Relaxed structures: TiWO5

In TiWO5, one W atom in 4 was replaced by Nb or Ta. All runs used one cell of 28 atoms, in which the atoms and the lattice relaxed.

TiWO5 (Cc), relaxed in PBEsol (VASP):
{"group": "Cc", "cell": {"a": 12.486, "b": 4.826, "c": 5.435, "beta": 104.2}, "sites": [["O", "4a", 0.0074, 0.1165, 0.2602], ["O", "4a", 0.1063, 0.4393, 0.9727], ["O", "4a", 0.1994, 0.0711, 0.6267], ["O", "4a", 0.2879, 0.4259, 0.3669], ["O", "4a", 0.3872, 0.0534, 0.0241], ["Ti", "4a", 0.3649, 0.2412, 0.7406], ["W", "4a", 0.1473, 0.2456, 0.2588]]}

Nb substituting for W in TiWO5 (Cc), 1 in 4, spin-polarized, relaxed in PBEsol (VASP):
28
Lattice="6.2577 -2.3961 0.0352 -1.3295 4.806 5.2749 -1.3476 -4.8245 5.2873" pbc="T T T"
O 5.859 -2.935 1.309
Ti 1.37 -1.219 1.407
O 3.246 -2.095 1.935
O 0.769 -2.606 2.59
O 4.227 0.284 2.748
O 1.769 -0.301 3.298
O 5.239 -1.909 3.926
Nb 3.465 -1.257 3.92
Ti 0.673 1.175 4.043
Ti 0.693 -3.577 4.068
O 2.605 2.084 4.624
O 2.537 -2.788 4.659
O 0.068 -2.201 5.238
O 0.099 2.611 5.199
O 3.55 -5.097 5.43
O 3.546 -0.257 5.445
O 1.116 -4.488 5.985
O 1.12 0.34 5.966
W 2.757 -3.575 6.55
O 4.495 -2.928 6.574
W 2.811 1.197 6.552
Ti -0.008 -1.202 6.706
O 1.905 -2.075 7.284
O -0.585 -2.591 7.861
O 2.884 0.27 8.072
O 0.469 -0.347 8.617
O 3.851 -1.862 9.224
W 2.11 -1.247 9.208

Ta substituting for W in TiWO5 (Cc), 1 in 4, spin-polarized, relaxed in PBEsol (VASP):
28
Lattice="6.2645 -2.3941 0.0475 -1.3203 4.8026 5.2711 -1.3397 -4.8235 5.2854" pbc="T T T"
O 5.87 -2.928 1.323
Ti 1.373 -1.215 1.412
O 3.258 -2.101 1.947
O 0.774 -2.606 2.598
O 4.238 0.284 2.748
O 1.774 -0.304 3.305
O 5.259 -1.916 3.944
Ta 3.469 -1.259 3.874
Ti 0.699 -3.578 4.074
Ti 0.674 1.168 4.053
O 2.617 2.088 4.629
O 2.553 -2.784 4.664
O 0.079 -2.202 5.247
O 0.108 2.61 5.205
O 3.565 -5.09 5.436
O 3.557 -0.254 5.444
O 1.13 -4.485 5.991
O 1.125 0.341 5.972
W 2.774 -3.563 6.545
W 2.844 1.168 6.538
O 4.509 -2.922 6.587
Ti 0 -1.203 6.718
O 1.921 -2.072 7.288
O -0.575 -2.585 7.867
O 2.904 0.265 8.074
O 0.487 -0.346 8.622
O 3.872 -1.862 9.232
W 2.131 -1.246 9.213
